Relaxed structures: ZrTiGe2Si2

Films of ZrTiGe2Si2 with (110) faces were cut to different thicknesses. Each has the bulk's composition, and bare surfaces. Indices refer to the conventional cell of the ordered crystal (F222). The in-plane lattice was held at the bulk's, and all atoms relaxed.

The (110) surface of ZrTiGe2Si2 (F222), 4.4 Å film, relaxed in PBE:
12
Lattice="8.9183 0 0 0 5.0282 0 0 0 16.6189" pbc="T T F"
Ge 5.595 0.383 6.837
Ge 7.157 3.196 6.823
Si 0.169 1.213 7.413
Zr 2.825 1.212 7.398
Si 3.482 3.723 7.393
Ti 0.838 3.76 7.879
Ti 5.297 2.446 8.74
Si 7.942 2.483 9.226
Si 4.628 4.992 9.206
Zr 7.284 4.994 9.221
Ge 1.136 0.794 9.782
Ge 2.698 3.01 9.796

The (110) surface of ZrTiGe2Si2 (F222), 11.0 Å film, relaxed in PBE:
30
Lattice="8.9183 0 0 0 5.0282 0 0 0 23.1966" pbc="T T F"
Ge 6.48 4.42 6.38
Si 4.421 2.796 6.738
Zr 2.301 1.268 7.195
Ti 8.851 3.81 7.507
Si 4.485 0.017 8.004
Ge 6.674 2.413 8.007
Si 0.015 1.286 8.534
Ge 2.306 3.761 8.488
Ti 4.456 2.456 9.449
Zr 6.73 4.968 9.391
Ge 2.214 1.175 10.071
Si 0.023 3.619 10.138
Si 4.475 0.03 10.901
Ge 6.73 2.485 10.902
Ti 0.023 1.177 11.598
Zr 2.275 3.691 11.598
Si 4.475 2.324 12.295
Ge 6.73 4.897 12.294
Ge 2.214 1.179 13.125
Si 0.023 3.763 13.059
Ti 4.456 4.927 13.747
Zr 6.73 2.414 13.806
Si 0.015 1.068 14.663
Ge 2.306 3.622 14.708
Si 4.485 2.337 15.193
Ge 6.674 4.97 15.19
Ti 8.851 3.573 15.69
Zr 2.301 1.086 16.001
Si 4.421 4.586 16.459
Ge 6.48 2.962 16.817
